Relaxed structures: BaO2

In BaO2, one Ba atom in 8 was replaced by Sr or Lu. All runs used one cell of 24 atoms, in which the atoms and the lattice relaxed.

Sr substituting for Ba in BaO2 (I4/mmm), 1 in 8, relaxed in PBE (VASP):
{"group": "I4/mmm", "cell": {"a": 7.608, "c": 13.823}, "sites": [["Ba", "2b", 0, 0, 0.5], ["Ba", "4c", 0, 0.5, 0], ["Ba", "8f", 0.25, 0.25, 0.25], ["O", "4e", 0, 0, 0.1976], ["O", "4e", 0, 0, 0.3063], ["O", "8g", 0, 0.5, 0.1958], ["O", "16m", 0.2422, 0.2422, 0.0543], ["Sr", "2a", 0, 0, 0]]}

Sr substituting for Ba in BaO2 (I4/mmm), 1 in 8, relaxed in PBEsol (Quantum ESPRESSO):
{"group": "I4/mmm", "cell": {"a": 7.517, "c": 13.58}, "sites": [["Ba", "2b", 0, 0, 0.5], ["Ba", "4c", 0, 0.5, 0], ["Ba", "8f", 0.25, 0.25, 0.25], ["O", "4e", 0, 0, 0.1964], ["O", "4e", 0, 0, 0.3057], ["O", "8g", 0, 0.5, 0.1956], ["O", "16m", 0.2417, 0.2417, 0.0545], ["Sr", "2a", 0, 0, 0]]}

Sr substituting for Ba in BaO2 (I4/mmm), 1 in 8, relaxed in r2SCAN (VASP):
{"group": "I4/mmm", "cell": {"a": 7.556, "c": 13.688}, "sites": [["Ba", "2b", 0, 0, 0.5], ["Ba", "4c", 0, 0.5, 0], ["Ba", "8f", 0.25, 0.25, 0.25], ["O", "4e", 0, 0, 0.1963], ["O", "4e", 0, 0, 0.3056], ["O", "8g", 0, 0.5, 0.1955], ["O", "16m", 0.2422, 0.2422, 0.0545], ["Sr", "2a", 0, 0, 0]]}

Sr substituting for Ba in BaO2 (I4/mmm), 1 in 8, relaxed in PBE+D3(BJ) (CP2K):
{"group": "I4/mmm", "cell": {"a": 7.588, "c": 13.761}, "sites": [["Ba", "2b", 0, 0, 0.5], ["Ba", "4c", 0, 0.5, 0], ["Ba", "8f", 0.25, 0.25, 0.25], ["O", "4e", 0, 0, 0.1966], ["O", "4e", 0, 0, 0.3062], ["O", "8g", 0, 0.5, 0.1954], ["O", "16m", 0.242, 0.242, 0.0547], ["Sr", "2a", 0, 0, 0]]}

Lu substituting for Ba in BaO2 (I4/mmm), 1 in 8, spin-polarized, relaxed in PBE (VASP):
24
Lattice="0.0307 0.0143 -7.6554 0.0331 -7.6483 0.0143 -6.8819 3.8618 -3.8065" pbc="T T T"
O -6.168 2.217 -9.904
O -6.104 -2.189 -9.65
Ba -3.372 -1.779 -9.41
O -2.285 0.225 -7.87
O -4.146 -3.821 -7.594
O -2.65 -3.756 -7.553
O -4.461 -0.146 -7.482
Ba -6.825 -3.764 -7.432
Lu -0.243 0.051 -7.359
O -0.713 -5.856 -5.89
O -6.273 1.714 -5.936
Ba -3.484 1.822 -5.796
O -0.753 -1.61 -5.749
Ba -3.513 -1.934 -5.631
O -6.34 -2.32 -5.124
Ba -0.004 -3.804 -4.13
O -4.071 -3.863 -3.852
Ba -6.864 0.055 -3.923
O -2.572 -3.773 -3.759
O -2.704 0.009 -3.808
O -4.199 0.021 -3.719
O -0.519 -5.486 -2.133
Ba -3.352 -5.673 -1.886
O -0.543 -1.484 -1.418

Lu substituting for Ba in BaO2 (I4/mmm), 1 in 8, spin-polarized, relaxed in r2SCAN (VASP):
24
Lattice="0.0098 0.0073 -7.5771 0.0496 -7.5689 0.0075 -6.8445 3.8334 -3.7827" pbc="T T T"
O -6.131 2.232 -9.763
O -6.064 -2.09 -9.592
Ba -3.32 -5.64 -9.42
Ba -3.364 -1.794 -9.353
O -2.28 0.17 -7.738
O -4.123 -3.757 -7.522
O -2.633 -3.732 -7.495
O -4.45 -0.078 -7.483
Ba -6.777 -3.722 -7.399
Lu -0.235 0.031 -7.297
O -6.207 1.701 -5.878
O -0.713 -5.862 -5.808
O -0.765 -1.653 -5.736
Ba -3.471 1.843 -5.714
Ba -3.477 -1.861 -5.625
O -6.291 -2.286 -5.112
Ba -0.03 -3.764 -4.091
Ba -6.815 0.057 -3.869
O -4.094 -3.777 -3.8
O -2.596 -3.748 -3.772
O -2.677 0.013 -3.76
O -4.166 0.028 -3.708
O -0.535 -5.434 -2.104
O -0.531 -1.486 -1.411
